Relaxed structures: LaIrCoO6

In LaIrCoO6, every La atom was replaced by Sc, Y, Ce or Nd. Each began in the structure of LaIrCoO6, and the atoms and the lattice relaxed within its symmetry.

LaIrCoO6 (P312), spin-polarized, relaxed in HSE06:
{"group": "P312", "cell": {"a": 5.03, "c": 5.205}, "sites": [["Co", "1d", "1/3", "2/3", 0.5], ["Ir", "1f", "2/3", "1/3", 0.5], ["La", "1a", 0, 0, 0], ["O", "6l", 0.0024, 0.3723, 0.7015]]}

YIrCoO6 (P312), spin-polarized, not the ground state, relaxed in HSE06:
{"group": "P312", "cell": {"a": 4.977, "c": 4.879}, "sites": [["Co", "1d", "1/3", "2/3", 0.5], ["Ir", "1f", "2/3", "1/3", 0.5], ["O", "6l", 0.0026, 0.364, 0.7135], ["Y", "1a", 0, 0, 0]]}

CeIrCoO6 (P312), spin-polarized, relaxed in r2SCAN:
{"group": "P312", "cell": {"a": 5.032, "c": 4.867}, "sites": [["Ce", "1a", 0, 0, 0], ["Co", "1d", "1/3", "2/3", 0.5], ["Ir", "1f", "2/3", "1/3", 0.5], ["O", "6l", 0.0102, 0.3679, 0.7157]]}

CeIrCoO6 (P312), spin-polarized, relaxed in HSE06:
{"group": "P312", "cell": {"a": 5.009, "c": 4.833}, "sites": [["Ce", "1a", 0, 0, 0], ["Co", "1d", "1/3", "2/3", 0.5], ["Ir", "1f", "2/3", "1/3", 0.5], ["O", "6l", 0.0071, 0.3634, 0.7165]]}

ScIrCoO6 (P312), held on the lattice of LaIrCoO6, spin-polarized, relaxed in PBEsol:
{"group": "P312", "cell": {"a": 5.045, "c": 5.106}, "sites": [["Co", "1d", "1/3", "2/3", 0.5], ["Ir", "1f", "2/3", "1/3", 0.5], ["O", "6l", 0.0064, 0.3565, 0.7097], ["Sc", "1a", 0, 0, 0]]}

ScIrCoO6 (P312), held on the lattice of LaIrCoO6, spin-polarized, relaxed in HSE06:
{"group": "P312", "cell": {"a": 5.03, "c": 5.205}, "sites": [["Co", "1d", "1/3", "2/3", 0.5], ["Ir", "1f", "2/3", "1/3", 0.5], ["O", "6l", 0.3547, 0.0017, 0.707], ["Sc", "1a", 0, 0, 0]]}
